Relaxed structures: MgCd2HgTe4

A uniaxial stress strained MgCd2HgTe4 along [001]. Positive strain is tensile. Indices refer to the conventional cell of the ordered crystal (Cm). On the hexagonal axes of the simpler crystal in which Mg and Hg aren't told apart, [001] is of the type <10-10>. The atoms and the rest of the lattice relaxed, so that the only stress is the imposed one.

MgCd2HgTe4 (Cm), -2.4% uniaxial strain along [001], relaxed in PBEsol (GPAW):
{"group": "Cm", "cell": {"a": 15.291, "b": 4.638, "c": 7.715, "beta": 100.77}, "sites": [["Cd", "2a", 0.4989, 0.5, 0], ["Cd", "2a", 0.4997, 0, 0.5015], ["Hg", "2a", 0.2497, 0.5, 0.2522], ["Mg", "2a", 0.2492, 0, 0.7538], ["Te", "2a", 0.0622, 0.5, 0.1845], ["Te", "2a", 0.0641, 0, 0.6854], ["Te", "2a", 0.3126, 0.5, 0.9318], ["Te", "2a", 0.3136, 0, 0.4408]]}

MgCd2HgTe4 (Cm), -1.2% uniaxial strain along [001], relaxed in PBEsol (GPAW):
{"group": "Cm", "cell": {"a": 15.237, "b": 4.612, "c": 7.811, "beta": 100.41}, "sites": [["Cd", "2a", 0.4992, 0.5, 0.9993], ["Cd", "2a", 0.5, 0, 0.5008], ["Hg", "2a", 0.2499, 0.5, 0.2513], ["Mg", "2a", 0.2496, 0, 0.7529], ["Te", "2a", 0.0618, 0.5, 0.1854], ["Te", "2a", 0.0638, 0, 0.6863], ["Te", "2a", 0.3123, 0.5, 0.933], ["Te", "2a", 0.3134, 0, 0.441]]}

MgCd2HgTe4 (Cm), +1.2% uniaxial strain along [001], relaxed in PBEsol (GPAW):
{"group": "Cm", "cell": {"a": 15.128, "b": 4.563, "c": 8.0, "beta": 99.87}, "sites": [["Cd", "2a", 0.0002, 0, 0.002], ["Cd", "2a", 0.4994, 0, 0.5004], ["Hg", "2a", 0.2498, 0, 0.7503], ["Mg", "2a", 0.2496, 0.5, 0.2487], ["Te", "2a", 0.1872, 0.5, 0.5586], ["Te", "2a", 0.1883, 0, 0.0648], ["Te", "2a", 0.4366, 0.5, 0.3121], ["Te", "2a", 0.4389, 0, 0.8131]]}

MgCd2HgTe4 (Cm), +2.4% uniaxial strain along [001], relaxed in PBEsol (GPAW):
{"group": "Cm", "cell": {"a": 15.071, "b": 4.54, "c": 8.095, "beta": 99.63}, "sites": [["Cd", "2a", 0.499, 0, 0.5009], ["Cd", "2a", 0.4999, 0.5, 0.0026], ["Hg", "2a", 0.2496, 0, 0.751], ["Mg", "2a", 0.2492, 0.5, 0.2494], ["Te", "2a", 0.1875, 0.5, 0.5585], ["Te", "2a", 0.1886, 0, 0.0638], ["Te", "2a", 0.4368, 0.5, 0.3114], ["Te", "2a", 0.4393, 0, 0.8124]]}

MgCd2HgTe4 (Cm), +2.4% uniaxial strain along [001], other dimensions held, relaxed in PBEsol (GPAW):
{"group": "Cm", "cell": {"a": 15.195, "b": 4.587, "c": 8.095, "beta": 100.36}, "sites": [["Cd", "2a", 0, 0, 0.0024], ["Cd", "2a", 0.499, 0, 0.5009], ["Hg", "2a", 0.2496, 0, 0.751], ["Mg", "2a", 0.2493, 0.5, 0.2495], ["Te", "2a", 0.1873, 0.5, 0.5587], ["Te", "2a", 0.1886, 0, 0.0638], ["Te", "2a", 0.4369, 0.5, 0.3113], ["Te", "2a", 0.4391, 0, 0.8125]]}
